Computed properties of RbNaPtF6 (P312)

The starting structure is a calculated one from the Alexandria database (agm005070545).

The geometry is from HSE06 (our DFT code, 420 eV cutoff) under symmetry constraints. Values from r2SCAN (our DFT code) and r2SCAN+SOC (our DFT code) follow a separate relaxation.

Computing times, on virtual CPUs of a shared Intel Xeon server
Method | k-points | One run
HSE06 (our DFT code) | 5×5×5 | 3.3 min on 2 CPUs
r2SCAN (our DFT code) | 5×5×5 | 1.8 min on 1 CPU
r2SCAN+SOC (our DFT code) | 5×5×5 | 3.5 min on 1 CPU
DD-RSH-CAM (our DFT code) | 3×3×3 | 2.3 min on 1 CPU
One run is the wall time to compute the 9-atom cell from scratch, at fixed geometry with those k-points, plus any analysis of its bands, orbitals and charges, which differs between methods. One run of DD-RSH-CAM (our DFT code) leaves out the run for its permittivity.

The crystal is trigonal (P312). Its primitive cell in POSCAR format:
RbNaPtF6
1.0
5.7567 0 0
-2.8784 4.9855 0
0 0 5.9139
F Na Rb Pt
6 1 1 1
Direct
0.3934 0.0511 0.6843
0.9489 0.3423 0.6843
0.6577 0.6066 0.6843
0.9489 0.6066 0.3157
0.6577 0.0511 0.3157
0.3934 0.3423 0.3157
0.3333 0.6667 0.5
0 0 0
0.6667 0.3333 0.5

Rb has 6 F at 2.83 Å; Na has 6 F at 2.33 Å; Pt has 6 F at 1.94 Å.

At 0 K, HSE06 finds no imaginary vibration at the zone centre.

Band gap (eV): HSE06 gives 5.20, r2SCAN gives 3.41, r2SCAN+SOC gives 3.09
Formation energy (eV/atom): HSE06 gives −2.243, r2SCAN gives −2.324, r2SCAN+SOC gives −2.338
Volume per atom (Å³): HSE06 gives 18.86, r2SCAN gives 18.41, r2SCAN+SOC gives 18.43

In HSE06 the gap is direct. The hybrid DD-RSH-CAM in our DFT code disagrees on the band gap, giving 10.34 eV. The Bethe-Salpeter method HSE06+BSE in the program VASP has no result, as its attraction between an electron and a hole came out nearly as large as the gap, or larger.